Relaxed structures from a DFT study of Te on Si's site in Si (Fd-3m)

They can include metastable forms, forms that only their symmetry keeps from distorting, and reference structures, such as a clean host or a free molecule. Many lattices were held, and may come from another functional.

A supercell with the defect (63 Si and 1 Te atoms, charge +1, net moment 1 μB), relaxed in r2SCAN:
64
Lattice="0 0 10.8796 0 -10.8796 0 10.8796 0 0" pbc="T T T"
Te 0.68 -10.2 0.679
Si 6.12 -10.2 0.68
Si 3.436 -7.444 0.703
Si 8.804 -7.444 0.656
Si 0.68 -4.76 0.68
Si 6.12 -4.76 0.68
Si 3.436 -2.076 0.656
Si 8.804 -2.076 0.703
Si 4.771 -8.838 2.041
Si 2.041 -6.109 2.041
Si 7.469 -6.109 2.047
Si 4.771 -3.411 2.047
Si 10.198 -3.411 2.041
Si 7.469 -0.681 2.041
Si 10.036 -8.676 2.204
Si 2.204 -0.844 2.204
Si 3.436 -10.176 3.435
Si 8.804 -10.223 3.435
Si 6.12 -7.476 3.403
Si 0.704 -7.444 3.435
Si 3.403 -4.76 3.403
Si 8.836 -4.76 3.403
Si 0.657 -2.076 3.435
Si 6.12 -2.043 3.403
Si 2.042 -8.838 4.771
Si 7.469 -8.832 4.771
Si 4.76 -6.12 4.76
Si 10.192 -6.109 4.771
Si 2.048 -3.411 4.771
Si 7.48 -3.4 4.76
Si 4.771 -0.688 4.771
Si 10.198 -0.681 4.771
Si 0.68 -10.2 6.119
Si 6.12 -10.2 6.119
Si 3.403 -7.476 6.12
Si 8.836 -7.476 6.119
Si 0.68 -4.76 6.119
Si 6.12 -4.76 6.12
Si 3.403 -2.043 6.119
Si 8.836 -2.043 6.12
Si 4.771 -8.832 7.468
Si 10.198 -8.838 7.468
Si 2.048 -6.109 7.468
Si 7.48 -6.12 7.479
Si 4.76 -3.4 7.479
Si 10.192 -3.411 7.468
Si 2.041 -0.681 7.468
Si 7.469 -0.688 7.468
Si 3.436 -10.223 8.804
Si 8.804 -10.176 8.804
Si 6.12 -7.476 8.836
Si 0.657 -7.444 8.804
Si 3.403 -4.76 8.836
Si 8.837 -4.76 8.836
Si 0.704 -2.076 8.804
Si 6.12 -2.043 8.836
Si 2.204 -8.675 10.035
Si 10.035 -0.845 10.035
Si 7.469 -8.838 10.198
Si 4.771 -6.109 10.192
Si 10.198 -6.109 10.198
Si 2.041 -3.411 10.198
Si 7.469 -3.411 10.192
Si 4.771 -0.681 10.198

A supercell with the defect (215 Si and 1 Te atoms, charge +1, net moment 1 μB), relaxed in r2SCAN:
216
Lattice="0 0 16.3194 0 -16.3194 0 16.3194 0 0" pbc="T T T"
Te 0.691 -15.651 0.669
Si 6.131 -15.638 0.681
Si 11.546 -15.64 0.679
Si 3.444 -12.873 0.703
Si 8.839 -12.917 0.68
Si 14.244 -12.884 0.652
Si 0.681 -10.186 0.679
Si 6.135 -10.186 0.682
Si 11.55 -10.19 0.675
Si 3.403 -7.48 0.68
Si 8.84 -7.481 0.68
Si 14.277 -7.479 0.68
Si 0.679 -4.772 0.681
Si 6.132 -4.772 0.677
Si 11.546 -4.775 0.682
Si 3.439 -2.079 0.66
Si 14.233 -2.084 0.703
Si 8.84 -2.043 0.68
Si 4.776 -14.277 2.043
Si 10.193 -14.277 2.042
Si 7.483 -11.556 2.041
Si 2.041 -11.539 2.041
Si 12.902 -11.542 2.048
Si 4.763 -8.836 2.04
Si 10.196 -8.836 2.043
Si 15.637 -8.833 2.043
Si 2.042 -6.125 2.043
Si 7.485 -6.125 2.044
Si 12.916 -6.123 2.041
Si 10.196 -3.403 2.04
Si 15.637 -3.416 2.042
Si 7.485 -0.682 2.043
Si 12.899 -0.681 2.04
Si 4.78 -3.42 2.05
Si 15.491 -14.131 2.189
Si 2.212 -0.852 2.228
Si 14.244 -15.667 3.435
Si 3.444 -15.616 3.446
Si 8.839 -15.64 3.402
Si 0.708 -12.884 3.435
Si 6.128 -12.914 3.406
Si 11.554 -12.919 3.401
Si 3.406 -10.192 3.405
Si 8.84 -10.198 3.401
Si 14.279 -10.194 3.401
Si 0.68 -7.479 3.402
Si 6.122 -7.48 3.402
Si 11.558 -7.48 3.401
Si 3.401 -4.768 3.402
Si 8.84 -4.762 3.402
Si 14.274 -4.768 3.405
Si 0.657 -2.084 3.446
Si 6.128 -2.041 3.402
Si 11.552 -2.046 3.405
Si 2.041 -14.279 4.78
Si 7.483 -14.278 4.764
Si 12.902 -14.271 4.778
Si 4.761 -11.558 4.762
Si 10.197 -11.556 4.763
Si 15.631 -11.542 4.778
Si 2.041 -8.835 4.763
Si 7.48 -8.839 4.762
Si 12.916 -8.837 4.763
Si 4.762 -6.122 4.763
Si 10.199 -6.12 4.762
Si 15.638 -6.123 4.764
Si 2.047 -3.423 4.782
Si 7.483 -3.402 4.763
Si 12.918 -3.401 4.761
Si 4.783 -0.687 4.782
Si 10.195 -0.681 4.763
Si 15.639 -0.681 4.78
Si 0.681 -15.64 6.133
Si 6.135 -15.637 6.133
Si 11.55 -15.645 6.129
Si 3.406 -12.914 6.127
Si 8.84 -12.918 6.121
Si 14.279 -12.919 6.126
Si 0.685 -10.19 6.129
Si 6.122 -10.198 6.121
Si 11.559 -10.199 6.12
Si 3.402 -7.48 6.123
Si 8.84 -7.48 6.121
Si 14.278 -7.48 6.121
Si 0.678 -4.775 6.133
Si 6.121 -4.761 6.12
Si 11.559 -4.762 6.121
Si 3.402 -2.042 6.125
Si 8.84 -2.042 6.122
Si 14.274 -2.046 6.127
Si 4.763 -14.279 7.484
Si 10.196 -14.276 7.484
Si 15.637 -14.277 7.486
Si 2.041 -11.556 7.484
Si 7.48 -11.557 7.48
Si 12.916 -11.556 7.482
Si 4.761 -8.839 7.48
Si 10.199 -8.839 7.48
Si 15.636 -8.836 7.484
Si 2.041 -6.125 7.487
Si 7.48 -6.12 7.481
Si 12.917 -6.12 7.48
Si 4.762 -3.402 7.483
Si 10.199 -3.401 7.48
Si 15.639 -3.403 7.484
Si 2.043 -0.683 7.485
Si 7.485 -0.681 7.487
Si 12.916 -0.681 7.484
Si 3.403 -15.64 8.839
Si 8.84 -15.64 8.839
Si 14.277 -15.64 8.84
Si 0.68 -12.917 8.84
Si 6.122 -12.918 8.839
Si 11.558 -12.918 8.839
Si 3.402 -10.197 8.84
Si 8.84 -10.199 8.84
Si 14.278 -10.198 8.839
Si 0.68 -7.481 8.839
Si 6.121 -7.48 8.84
Si 11.559 -7.48 8.839
Si 3.402 -4.762 8.84
Si 8.84 -4.761 8.839
Si 14.278 -4.762 8.839
Si 0.68 -2.043 8.839
Si 6.122 -2.042 8.84
Si 11.557 -2.042 8.84
Si 2.042 -14.277 10.195
Si 7.485 -14.275 10.194
Si 12.916 -14.278 10.196
Si 4.762 -11.556 10.197
Si 10.199 -11.557 10.199
Si 15.638 -11.556 10.196
Si 2.041 -8.833 10.194
Si 7.48 -8.839 10.199
Si 12.917 -8.839 10.199
Si 4.761 -6.12 10.2
Si 10.199 -6.12 10.199
Si 15.635 -6.125 10.194
Si 2.04 -3.402 10.197
Si 7.48 -3.401 10.2
Si 12.916 -3.402 10.197
Si 4.762 -0.68 10.197
Si 10.192 -0.681 10.194
Si 15.636 -0.682 10.195
Si 0.679 -15.638 11.548
Si 6.132 -15.642 11.548
Si 11.546 -15.638 11.544
Si 0.678 -10.186 11.544
Si 0.682 -4.772 11.548
Si 3.401 -12.918 11.552
Si 8.84 -12.918 11.557
Si 14.274 -12.914 11.551
Si 6.121 -10.199 11.559
Si 11.559 -10.199 11.557
Si 3.402 -7.479 11.558
Si 8.84 -7.48 11.558
Si 14.278 -7.481 11.557
Si 6.121 -4.762 11.558
Si 11.559 -4.761 11.558
Si 3.404 -2.044 11.555
Si 8.839 -2.042 11.557
Si 14.277 -2.041 11.552
Si 4.78 -14.269 12.9
Si 10.196 -14.279 12.916
Si 15.637 -14.277 12.904
Si 7.483 -11.556 12.917
Si 12.918 -11.558 12.918
Si 2.047 -11.537 12.896
Si 4.762 -8.837 12.918
Si 10.199 -8.839 12.918
Si 15.639 -8.836 12.916
Si 2.04 -6.122 12.918
Si 7.48 -6.12 12.918
Si 12.916 -6.123 12.917
Si 4.76 -3.401 12.919
Si 10.197 -3.402 12.917
Si 15.629 -3.42 12.899
Si 2.038 -0.678 12.906
Si 7.482 -0.68 12.918
Si 12.897 -0.687 12.896
Si 3.439 -15.659 14.241
Si 14.233 -15.616 14.236
Si 0.657 -12.873 14.236
Si 0.7 -2.079 14.241
Si 8.84 -15.64 14.277
Si 6.128 -12.918 14.278
Si 11.552 -12.915 14.273
Si 3.402 -10.195 14.278
Si 8.84 -10.197 14.277
Si 14.274 -10.192 14.273
Si 0.68 -7.48 14.277
Si 6.122 -7.479 14.277
Si 11.557 -7.48 14.277
Si 3.404 -4.765 14.275
Si 8.839 -4.762 14.277
Si 14.277 -4.768 14.278
Si 6.124 -2.044 14.275
Si 11.555 -2.042 14.278
Si 2.212 -14.091 15.468
Si 15.451 -0.852 15.468
Si 7.485 -14.277 15.638
Si 12.899 -14.279 15.638
Si 10.195 -11.557 15.639
Si 4.783 -11.537 15.632
Si 15.639 -11.539 15.638
Si 2.043 -8.834 15.637
Si 7.485 -8.833 15.638
Si 12.916 -8.836 15.639
Si 4.762 -6.122 15.64
Si 10.192 -6.125 15.638
Si 15.636 -6.125 15.638
Si 2.038 -3.414 15.641
Si 7.482 -3.402 15.64
Si 12.897 -3.423 15.632
Si 4.773 -0.678 15.641
Si 10.194 -0.683 15.636

A supercell with the defect (63 Si and 1 Te atoms, charge +1, net moment 1 μB), relaxed in HSE06 with r2SCAN's correction to the forces for the k-mesh:
64
Lattice="0 0 10.8634 0 -10.8634 0 10.8634 0 0" pbc="T T T"
Te 0.682 -10.188 0.676
Si 6.112 -10.186 0.678
Si 3.431 -7.434 0.703
Si 8.793 -7.435 0.653
Si 0.68 -4.754 0.678
Si 6.112 -4.754 0.678
Si 3.431 -2.073 0.654
Si 8.792 -2.073 0.703
Si 4.764 -8.824 2.039
Si 2.037 -6.098 2.039
Si 7.457 -6.099 2.045
Si 4.762 -3.404 2.045
Si 10.182 -3.406 2.039
Si 7.456 -0.679 2.039
Si 10.025 -8.667 2.196
Si 2.196 -0.838 2.199
Si 3.431 -10.16 3.43
Si 8.793 -10.21 3.428
Si 6.113 -7.466 3.397
Si 0.705 -7.435 3.428
Si 3.399 -4.753 3.397
Si 8.824 -4.755 3.397
Si 0.655 -2.073 3.429
Si 6.111 -2.041 3.397
Si 2.037 -8.824 4.766
Si 7.457 -8.819 4.764
Si 4.752 -6.109 4.754
Si 10.176 -6.1 4.764
Si 2.043 -3.404 4.765
Si 7.467 -3.394 4.754
Si 4.762 -0.686 4.764
Si 10.182 -0.679 4.766
Si 0.68 -10.185 6.11
Si 6.112 -10.185 6.109
Si 3.399 -7.466 6.111
Si 8.824 -7.466 6.109
Si 0.68 -4.754 6.109
Si 6.112 -4.754 6.11
Si 3.399 -2.041 6.109
Si 8.824 -2.041 6.11
Si 4.762 -8.818 7.459
Si 10.182 -8.824 7.458
Si 2.043 -6.099 7.459
Si 7.467 -6.11 7.469
Si 4.752 -3.394 7.47
Si 10.176 -3.404 7.459
Si 2.037 -0.679 7.459
Si 7.457 -0.686 7.459
Si 3.431 -10.209 8.791
Si 8.792 -10.16 8.79
Si 6.111 -7.466 8.822
Si 0.655 -7.434 8.79
Si 3.399 -4.754 8.823
Si 8.824 -4.753 8.822
Si 0.704 -2.073 8.791
Si 6.112 -2.041 8.823
Si 2.196 -8.664 10.026
Si 10.022 -0.838 10.025
Si 7.456 -8.824 10.184
Si 4.762 -6.099 10.178
Si 10.182 -6.098 10.184
Si 2.037 -3.405 10.184
Si 7.457 -3.404 10.178
Si 4.763 -0.679 10.185

A supercell with the defect (63 Si and 1 Te atoms, charge +1, net moment 1 μB), relaxed in PBEsol with r2SCAN's correction to the forces for the k-mesh:
64
Lattice="0 0 10.8716 0 -10.8716 0 10.8716 0 0" pbc="T T T"
Si 3.435 -2.077 0.646
Te 0.666 -10.179 0.693
Si 6.117 -10.194 0.677
Si 3.433 -7.442 0.705
Si 8.793 -7.434 0.651
Si 0.681 -4.759 0.677
Si 6.114 -4.755 0.679
Si 8.801 -2.074 0.705
Si 4.769 -8.831 2.04
Si 2.04 -6.103 2.04
Si 7.46 -6.101 2.048
Si 4.763 -3.404 2.049
Si 10.19 -3.41 2.04
Si 7.462 -0.681 2.04
Si 10.007 -8.648 2.224
Si 2.2 -0.841 2.191
Si 3.433 -10.167 3.429
Si 8.793 -10.221 3.437
Si 6.117 -7.471 3.4
Si 0.708 -7.434 3.437
Si 3.401 -4.758 3.4
Si 8.83 -4.758 3.4
Si 0.654 -2.074 3.429
Si 6.117 -2.042 3.399
Si 2.04 -8.831 4.768
Si 7.46 -8.823 4.77
Si 4.755 -6.115 4.757
Si 10.182 -6.101 4.771
Si 2.046 -3.407 4.766
Si 7.474 -3.396 4.757
Si 4.766 -0.687 4.766
Si 10.19 -0.681 4.768
Si 0.682 -10.194 6.113
Si 6.114 -10.193 6.117
Si 3.401 -7.472 6.114
Si 8.83 -7.472 6.113
Si 0.68 -4.755 6.117
Si 6.118 -4.759 6.113
Si 3.404 -2.045 6.11
Si 8.831 -2.042 6.114
Si 4.763 -8.823 7.467
Si 10.19 -8.831 7.461
Si 2.046 -6.106 7.465
Si 7.474 -6.115 7.476
Si 4.757 -3.398 7.473
Si 10.182 -3.404 7.467
Si 2.042 -0.683 7.458
Si 7.464 -0.687 7.465
Si 3.435 -10.226 8.795
Si 8.801 -10.167 8.797
Si 6.117 -7.472 8.829
Si 0.654 -7.443 8.797
Si 3.404 -4.761 8.826
Si 8.831 -4.758 8.829
Si 0.713 -2.077 8.795
Si 6.12 -2.045 8.826
Si 2.2 -8.68 10.03
Si 10.039 -0.841 10.03
Si 7.462 -8.831 10.191
Si 4.766 -6.106 10.185
Si 10.19 -6.103 10.191
Si 2.041 -3.413 10.189
Si 7.464 -3.407 10.185
Si 4.772 -0.683 10.189
